Relaxed structures: InGaSSe

In InGaSSe, a fraction x of the Se atoms was replaced by Te. Every composition used one cell of 8 atoms with 2 of these sites, and the atoms and the lattice relaxed.

InGaSSe (Pmn21), relaxed in LDA (VASP):
{"group": "Pmn2_1", "cell": {"a": 3.853, "b": 4.449, "c": 10.231}, "sites": [["Ga", "2a", 0, 0.6316, 0.8754], ["In", "2a", 0, 0.8693, 0.1089], ["S", "2a", 0, 0.7698, 0.6587], ["Se", "2a", 0, 0.7132, 0.3569]]}

InGaSSe (Pmn21), relaxed in vdW-DF2 (VASP) (doubtful: it relaxed to a cell whose proportions differ from the given one's by over 8%):
{"group": "Pmn2_1", "cell": {"a": 4.058, "b": 5.323, "c": 10.554}, "sites": [["Ga", "2a", 0, 0.6552, 0.8714], ["In", "2a", 0, 0.8593, 0.1127], ["S", "2a", 0, 0.8392, 0.6653], ["Se", "2a", 0, 0.6411, 0.3506]]}

In2Ga2S2TeSe (Pm), relaxed in LDA (VASP):
{"group": "Pm", "cell": {"a": 4.579, "b": 3.943, "c": 10.354, "beta": 90.54}, "sites": [["Ga", "1a", 0.6679, 0, 0.1233], ["Ga", "1b", 0.3635, 0.5, 0.6264], ["In", "1a", 0.8739, 0, 0.886], ["In", "1b", 0.1161, 0.5, 0.399], ["S", "1a", 0.7795, 0, 0.3431], ["S", "1b", 0.2173, 0.5, 0.8376], ["Se", "1a", 0.6929, 0, 0.6435], ["Te", "1b", 0.289, 0.5, 0.141]]}

In2Ga2S2TeSe (Pm), relaxed in r2SCAN (GPAW) (doubtful: it relaxed to a cell whose proportions differ from the given one's by over 8%):
{"group": "Pm", "cell": {"a": 5.202, "b": 3.977, "c": 10.341, "beta": 91.07}, "sites": [["Ga", "1a", 0.6789, 0, 0.1249], ["Ga", "1b", 0.3443, 0.5, 0.6287], ["In", "1a", 0.8671, 0, 0.886], ["In", "1b", 0.134, 0.5, 0.3947], ["S", "1a", 0.8438, 0, 0.3368], ["S", "1b", 0.1516, 0.5, 0.8284], ["Se", "1a", 0.6307, 0, 0.6545], ["Te", "1b", 0.3496, 0.5, 0.1461]]}

InGaSTe (Pmn21), relaxed in PBEsol (our DFT code) (doubtful):
{"group": "Pmn2_1", "cell": {"a": 4.061, "b": 4.835, "c": 10.529}, "sites": [["Ga", "2a", 0, 0.6697, 0.8741], ["In", "2a", 0, 0.8879, 0.1059], ["S", "2a", 0, 0.8002, 0.6618], ["Te", "2a", 0, 0.6859, 0.3582]]}
